Relaxed structures: GaAl2N3

In GaAl2N3, every Ga atom was replaced by Sc or In. Each began in the structure of GaAl2N3, and the atoms and the lattice relaxed within its symmetry.

ScAl2N3 (P3m1), held on the lattice of GaAl2N3, relaxed in PBE (GPAW):
{"group": "P3m1", "cell": {"a": 3.164, "c": 7.756}, "sites": [["Al", "1b", "1/3", "2/3", 0.9905], ["Al", "1c", "2/3", "1/3", 0.6759], ["N", "1a", 0, 0, 0.0649], ["N", "1b", "1/3", "2/3", 0.7493], ["N", "1c", "2/3", "1/3", 0.436], ["Sc", "1a", 0, 0, 0.3335]]}
